Relaxed structures: Ba2SnGe

In Ba2SnGe, every Sn atom was replaced by Si or Zn. Each began in the structure of Ba2SnGe, and the atoms and the lattice relaxed within its symmetry.

Ba2SnGe (Amm2), relaxed in PBEsol+D3(BJ) (GPAW):
{"group": "Amm2", "cell": {"a": 4.361, "b": 5.079, "c": 12.076}, "sites": [["Ba", "2a", 0, 0, 0.0028], ["Ba", "2b", 0.5, 0, 0.7219], ["Ge", "2b", 0.5, 0, 0.4371], ["Sn", "2a", 0, 0, 0.2982]]}

Ba2SnGe (Amm2), relaxed in MS2 (GPAW):
{"group": "Amm2", "cell": {"a": 4.481, "b": 5.208, "c": 12.374}, "sites": [["Ba", "2a", 0, 0, 0.0004], ["Ba", "2b", 0.5, 0, 0.7252], ["Ge", "2b", 0.5, 0, 0.435], ["Sn", "2a", 0, 0, 0.2994]]}

Ba2SiGe (Amm2), relaxed in r2SCAN (our DFT code):
{"group": "Amm2", "cell": {"a": 4.23, "b": 5.082, "c": 12.029}, "sites": [["Ba", "2a", 0, 0, 0.0028], ["Ba", "2b", 0.5, 0, 0.7271], ["Ge", "2b", 0.5, 0, 0.426], ["Si", "2a", 0, 0, 0.3041]]}

Ba2SiGe (Amm2), relaxed in PBEsol (our DFT code):
{"group": "Amm2", "cell": {"a": 4.155, "b": 4.973, "c": 11.914}, "sites": [["Ba", "2a", 0, 0, 0.0048], ["Ba", "2b", 0.5, 0, 0.7251], ["Ge", "2b", 0.5, 0, 0.4263], ["Si", "2a", 0, 0, 0.3038]]}

Ba2SiGe (Amm2), relaxed in PBEsol+D3(BJ) (GPAW):
{"group": "Amm2", "cell": {"a": 4.099, "b": 4.898, "c": 11.781}, "sites": [["Ba", "2a", 0, 0, 0.0081], ["Ba", "2b", 0.5, 0, 0.7219], ["Ge", "2b", 0.5, 0, 0.4267], ["Si", "2a", 0, 0, 0.3033]]}

Ba2SiGe (Amm2), relaxed in MS2 (GPAW):
{"group": "Amm2", "cell": {"a": 4.213, "b": 5.044, "c": 12.08}, "sites": [["Ba", "2a", 0, 0, 0.0033], ["Ba", "2b", 0.5, 0, 0.7263], ["Ge", "2b", 0.5, 0, 0.4262], ["Si", "2a", 0, 0, 0.3042]]}

Ba2ZnGe (Amm2), relaxed in PBEsol (our DFT code) (doubtful: two programs disagree under PBEsol):
{"group": "Amm2", "cell": {"a": 4.456, "b": 4.799, "c": 12.132}, "sites": [["Ba", "2a", 0, 0, 0.0042], ["Ba", "2b", 0.5, 0, 0.7207], ["Ge", "2b", 0.5, 0, 0.4238], ["Zn", "2a", 0, 0, 0.3112]]}

Ba2ZnGe (Amm2), relaxed in PBEsol+D3(BJ) (GPAW):
{"group": "Amm2", "cell": {"a": 4.39, "b": 4.767, "c": 11.706}, "sites": [["Ba", "2a", 0, 0, 0.0091], ["Ba", "2b", 0.5, 0, 0.7173], ["Ge", "2b", 0.5, 0, 0.4232], ["Zn", "2a", 0, 0, 0.3104]]}

Ba2ZnGe (Amm2), relaxed in MS2 (GPAW):
{"group": "Amm2", "cell": {"a": 4.488, "b": 4.879, "c": 12.366}, "sites": [["Ba", "2a", 0, 0, 0.0032], ["Ba", "2b", 0.5, 0, 0.7224], ["Ge", "2b", 0.5, 0, 0.4214], ["Zn", "2a", 0, 0, 0.313]]}

Ba2ZnGe (Amm2), held on the lattice of Ba2SnGe, relaxed in r2SCAN (our DFT code):
{"group": "Amm2", "cell": {"a": 4.514, "b": 5.254, "c": 12.34}, "sites": [["Ba", "2a", 0, 0, 0.9989], ["Ba", "2b", 0.5, 0, 0.7213], ["Ge", "2b", 0.5, 0, 0.4242], ["Zn", "2a", 0, 0, 0.3155]]}

Ba2ZnGe (Amm2), held on the lattice of Ba2SnGe, relaxed in PBEsol (our DFT code):
{"group": "Amm2", "cell": {"a": 4.435, "b": 5.152, "c": 12.225}, "sites": [["Ba", "2a", 0, 0, 0.9998], ["Ba", "2b", 0.5, 0, 0.722], ["Ge", "2b", 0.5, 0, 0.4232], ["Zn", "2a", 0, 0, 0.315]]}

Ba2ZnGe (Amm2), held on the lattice of Ba2SnGe, relaxed in PBEsol+D3(BJ) (GPAW):
{"group": "Amm2", "cell": {"a": 4.36, "b": 5.077, "c": 12.077}, "sites": [["Ba", "2a", 0, 0, 0.0035], ["Ba", "2b", 0.5, 0, 0.7201], ["Ge", "2b", 0.5, 0, 0.4232], ["Zn", "2a", 0, 0, 0.3132]]}

Ba2ZnGe (Amm2), held on the lattice of Ba2SnGe, relaxed in MS2 (GPAW):
{"group": "Amm2", "cell": {"a": 4.482, "b": 5.208, "c": 12.374}, "sites": [["Ba", "2a", 0, 0, 0], ["Ba", "2b", 0.5, 0, 0.7231], ["Ge", "2b", 0.5, 0, 0.4207], ["Zn", "2a", 0, 0, 0.3162]]}
